Relaxed structures: InAl3SbAs3

Biaxial strain was applied to InAl3SbAs3 in the (0001) plane. Positive strain is tensile. Indices refer to the conventional cell of the ordered crystal (P3m1). The atoms and the rest of the lattice relaxed, so that the only stress is the imposed one.

InAl3SbAs3 (P3m1), relaxed in HSE06 (VASP):
{"group": "P3m1", "cell": {"a": 4.164, "c": 13.71}, "sites": [["Al", "1b", "1/3", "2/3", 0.5044], ["Al", "1c", "2/3", "1/3", 0.2686], ["Al", "1c", "2/3", "1/3", 0.74], ["As", "1b", "1/3", "2/3", 0.6847], ["As", "1c", "2/3", "1/3", 0.4487], ["As", "1c", "2/3", "1/3", 0.9193], ["In", "1b", "1/3", "2/3", 0.9906], ["Sb", "1b", "1/3", "2/3", 0.1957]]}

InAl3SbAs3 (P3m1), -2% biaxial strain in the (0001) plane, relaxed in HSE06 (VASP):
{"group": "P3m1", "cell": {"a": 4.081, "c": 13.84}, "sites": [["Al", "1b", "1/3", "2/3", 0.5053], ["Al", "1c", "2/3", "1/3", 0.2701], ["Al", "1c", "2/3", "1/3", 0.7407], ["As", "1b", "1/3", "2/3", 0.6836], ["As", "1c", "2/3", "1/3", 0.448], ["As", "1c", "2/3", "1/3", 0.9179], ["In", "1b", "1/3", "2/3", 0.992], ["Sb", "1b", "1/3", "2/3", 0.1944]]}

InAl3SbAs3 (P3m1), -2% biaxial strain in the (0001) plane, relaxed in PBEsol (VASP):
{"group": "P3m1", "cell": {"a": 4.08, "c": 13.843}, "sites": [["Al", "1b", "1/3", "2/3", 0.5053], ["Al", "1c", "2/3", "1/3", 0.27], ["Al", "1c", "2/3", "1/3", 0.7408], ["As", "1b", "1/3", "2/3", 0.6837], ["As", "1c", "2/3", "1/3", 0.448], ["As", "1c", "2/3", "1/3", 0.918], ["In", "1b", "1/3", "2/3", 0.9923], ["Sb", "1b", "1/3", "2/3", 0.1938]]}

InAl3SbAs3 (P3m1), -2% biaxial strain in the (0001) plane, relaxed in r2SCAN (VASP):
{"group": "P3m1", "cell": {"a": 4.083, "c": 13.859}, "sites": [["Al", "1b", "1/3", "2/3", 0.5054], ["Al", "1c", "2/3", "1/3", 0.2703], ["Al", "1c", "2/3", "1/3", 0.7408], ["As", "1b", "1/3", "2/3", 0.6835], ["As", "1c", "2/3", "1/3", 0.448], ["As", "1c", "2/3", "1/3", 0.9175], ["In", "1b", "1/3", "2/3", 0.9921], ["Sb", "1b", "1/3", "2/3", 0.1944]]}

InAl3SbAs3 (P3m1), -1% biaxial strain in the (0001) plane, relaxed in HSE06 (VASP):
{"group": "P3m1", "cell": {"a": 4.123, "c": 13.774}, "sites": [["Al", "1b", "1/3", "2/3", 0.5048], ["Al", "1c", "2/3", "1/3", 0.2693], ["Al", "1c", "2/3", "1/3", 0.7404], ["As", "1b", "1/3", "2/3", 0.6842], ["As", "1c", "2/3", "1/3", 0.4484], ["As", "1c", "2/3", "1/3", 0.9186], ["In", "1b", "1/3", "2/3", 0.9913], ["Sb", "1b", "1/3", "2/3", 0.1951]]}

InAl3SbAs3 (P3m1), -1% biaxial strain in the (0001) plane, relaxed in PBEsol (VASP):
{"group": "P3m1", "cell": {"a": 4.121, "c": 13.77}, "sites": [["Al", "1b", "1/3", "2/3", 0.5048], ["Al", "1c", "2/3", "1/3", 0.2693], ["Al", "1c", "2/3", "1/3", 0.7404], ["As", "1b", "1/3", "2/3", 0.6843], ["As", "1c", "2/3", "1/3", 0.4485], ["As", "1c", "2/3", "1/3", 0.9188], ["In", "1b", "1/3", "2/3", 0.9915], ["Sb", "1b", "1/3", "2/3", 0.1945]]}

InAl3SbAs3 (P3m1), -1% biaxial strain in the (0001) plane, relaxed in r2SCAN (VASP):
{"group": "P3m1", "cell": {"a": 4.124, "c": 13.794}, "sites": [["Al", "1b", "1/3", "2/3", 0.505], ["Al", "1c", "2/3", "1/3", 0.2696], ["Al", "1c", "2/3", "1/3", 0.7404], ["As", "1b", "1/3", "2/3", 0.6841], ["As", "1c", "2/3", "1/3", 0.4484], ["As", "1c", "2/3", "1/3", 0.9182], ["In", "1b", "1/3", "2/3", 0.9913], ["Sb", "1b", "1/3", "2/3", 0.195]]}

InAl3SbAs3 (P3m1), +1% biaxial strain in the (0001) plane, relaxed in HSE06 (VASP):
{"group": "P3m1", "cell": {"a": 4.206, "c": 13.649}, "sites": [["Al", "1b", "1/3", "2/3", 0.504], ["Al", "1c", "2/3", "1/3", 0.2679], ["Al", "1c", "2/3", "1/3", 0.7398], ["As", "1b", "1/3", "2/3", 0.6852], ["As", "1c", "2/3", "1/3", 0.449], ["As", "1c", "2/3", "1/3", 0.92], ["In", "1b", "1/3", "2/3", 0.9898], ["Sb", "1b", "1/3", "2/3", 0.1963]]}

InAl3SbAs3 (P3m1), +1% biaxial strain in the (0001) plane, relaxed in PBEsol (VASP):
{"group": "P3m1", "cell": {"a": 4.205, "c": 13.633}, "sites": [["Al", "1b", "1/3", "2/3", 0.5038], ["Al", "1c", "2/3", "1/3", 0.2678], ["Al", "1c", "2/3", "1/3", 0.7396], ["As", "1b", "1/3", "2/3", 0.6855], ["As", "1c", "2/3", "1/3", 0.4493], ["As", "1c", "2/3", "1/3", 0.9202], ["In", "1b", "1/3", "2/3", 0.99], ["Sb", "1b", "1/3", "2/3", 0.1958]]}

InAl3SbAs3 (P3m1), +1% biaxial strain in the (0001) plane, relaxed in r2SCAN (VASP):
{"group": "P3m1", "cell": {"a": 4.208, "c": 13.672}, "sites": [["Al", "1b", "1/3", "2/3", 0.5042], ["Al", "1c", "2/3", "1/3", 0.2681], ["Al", "1c", "2/3", "1/3", 0.7399], ["As", "1b", "1/3", "2/3", 0.6851], ["As", "1c", "2/3", "1/3", 0.449], ["As", "1c", "2/3", "1/3", 0.9196], ["In", "1b", "1/3", "2/3", 0.9899], ["Sb", "1b", "1/3", "2/3", 0.1962]]}

InAl3SbAs3 (P3m1), +2% biaxial strain in the (0001) plane, relaxed in HSE06 (VASP):
{"group": "P3m1", "cell": {"a": 4.248, "c": 13.589}, "sites": [["Al", "1b", "1/3", "2/3", 0.5036], ["Al", "1c", "2/3", "1/3", 0.2672], ["Al", "1c", "2/3", "1/3", 0.7395], ["As", "1b", "1/3", "2/3", 0.6857], ["As", "1c", "2/3", "1/3", 0.4493], ["As", "1c", "2/3", "1/3", 0.9207], ["In", "1b", "1/3", "2/3", 0.9891], ["Sb", "1b", "1/3", "2/3", 0.1968]]}

InAl3SbAs3 (P3m1), +2% biaxial strain in the (0001) plane, relaxed in PBEsol (VASP):
{"group": "P3m1", "cell": {"a": 4.246, "c": 13.568}, "sites": [["Al", "1b", "1/3", "2/3", 0.5034], ["Al", "1c", "2/3", "1/3", 0.2671], ["Al", "1c", "2/3", "1/3", 0.7392], ["As", "1b", "1/3", "2/3", 0.686], ["As", "1c", "2/3", "1/3", 0.4497], ["As", "1c", "2/3", "1/3", 0.9209], ["In", "1b", "1/3", "2/3", 0.9892], ["Sb", "1b", "1/3", "2/3", 0.1964]]}

InAl3SbAs3 (P3m1), +2% biaxial strain in the (0001) plane, relaxed in r2SCAN (VASP):
{"group": "P3m1", "cell": {"a": 4.249, "c": 13.615}, "sites": [["Al", "1b", "1/3", "2/3", 0.5038], ["Al", "1c", "2/3", "1/3", 0.2674], ["Al", "1c", "2/3", "1/3", 0.7396], ["As", "1b", "1/3", "2/3", 0.6856], ["As", "1c", "2/3", "1/3", 0.4493], ["As", "1c", "2/3", "1/3", 0.9203], ["In", "1b", "1/3", "2/3", 0.9892], ["Sb", "1b", "1/3", "2/3", 0.1967]]}

InAl3SbAs3 (P3m1), +2% biaxial strain in the (0001) plane, other dimensions held, relaxed in HSE06 (VASP):
{"group": "P3m1", "cell": {"a": 4.248, "c": 13.71}, "sites": [["Al", "1b", "1/3", "2/3", 0.5039], ["Al", "1c", "2/3", "1/3", 0.2675], ["Al", "1c", "2/3", "1/3", 0.7399], ["As", "1b", "1/3", "2/3", 0.6853], ["As", "1c", "2/3", "1/3", 0.4489], ["As", "1c", "2/3", "1/3", 0.9204], ["In", "1b", "1/3", "2/3", 0.9895], ["Sb", "1b", "1/3", "2/3", 0.1966]]}

InAl3SbAs3 (P3m1), +2% biaxial strain in the (0001) plane, other dimensions held, relaxed in PBEsol (VASP):
{"group": "P3m1", "cell": {"a": 4.246, "c": 13.7}, "sites": [["Al", "1b", "1/3", "2/3", 0.5038], ["Al", "1c", "2/3", "1/3", 0.2674], ["Al", "1c", "2/3", "1/3", 0.7397], ["As", "1b", "1/3", "2/3", 0.6856], ["As", "1c", "2/3", "1/3", 0.4492], ["As", "1c", "2/3", "1/3", 0.9206], ["In", "1b", "1/3", "2/3", 0.9897], ["Sb", "1b", "1/3", "2/3", 0.1961]]}

InAl3SbAs3 (P3m1), +2% biaxial strain in the (0001) plane, other dimensions held, relaxed in r2SCAN (VASP):
{"group": "P3m1", "cell": {"a": 4.249, "c": 13.731}, "sites": [["Al", "1b", "1/3", "2/3", 0.5041], ["Al", "1c", "2/3", "1/3", 0.2677], ["Al", "1c", "2/3", "1/3", 0.74], ["As", "1b", "1/3", "2/3", 0.6852], ["As", "1c", "2/3", "1/3", 0.4489], ["As", "1c", "2/3", "1/3", 0.92], ["In", "1b", "1/3", "2/3", 0.9895], ["Sb", "1b", "1/3", "2/3", 0.1965]]}
